Computed properties of MgCu3O4 (P-43m)

MgCu3O4 was derived from ZnO (F-43m) by replacing 25% of the Zn by Mg in an ordered pattern, then replacing Zn by Cu.

How was it computed?
The geometry is from PBE (Quantum ESPRESSO, 45 Ry cutoff) under symmetry constraints. Values from the machine-learned potential MACE-MPA-0 follow a separate relaxation.

Computing times, on virtual CPUs of a shared server
Method | k-points | One run
PBE (Quantum ESPRESSO) | 8×8×8 | 95 s on 6 CPUs
MACE-MPA-0 | n/a | under 1 s on 1 CPU
One run is the wall time to compute the 8-atom cell from scratch, at fixed geometry with those k-points, plus any analysis of its bands, orbitals and charges, which differs between methods.

PBE often misses the gap of magnetic compounds like this one. Bulk MgCu3O4 was computed with parallel spins. At its relaxed geometry under PBE, one antiparallel start ends within 15 meV per magnetic atom, so the true order is left open.

Where are the atoms?
The crystal is cubic (P-43m). Its primitive cell in JSON:
{"lattice_angstrom": [[4.56, 0.0, 0.0], [0.0, 3.2244, 3.2244], [0.0, -3.2244, 3.2244]], "species": ["O", "O", "O", "O", "Mg", "Cu", "Cu", "Cu"], "fractional": [[0.2512, 0.2512, 0.7488], [0.7488, 0.2512, 0.2512], [0.2512, 0.7488, 0.2512], [0.7488, 0.7488, 0.7488], [0.0, 0.0, 0.0], [0.5, 0.0, 0.5], [0.0, 0.5, 0.5], [0.5, 0.5, 0.0]]}

What does the calculation predict?
Formation energy (eV/atom): PBE gives −0.922, MACE-MPA-0 gives −1.072
Spin moment per atom (μB): PBE gives 0.33
Volume per atom (Å³): PBE gives 11.85, MACE-MPA-0 gives 11.89
Bulk modulus (GPa): MACE-MPA-0 gives 121

It has no band gap in PBE, and the states at the Fermi level are mainly Cu d and O p. Local-orbital vdW-DF2 in the program SIESTA disagrees on the spin moment per atom, giving 0.00 μB.

What is known of its stability?
At 0 K, MACE-MPA-0 finds no imaginary vibration in a supercell of 64 atoms.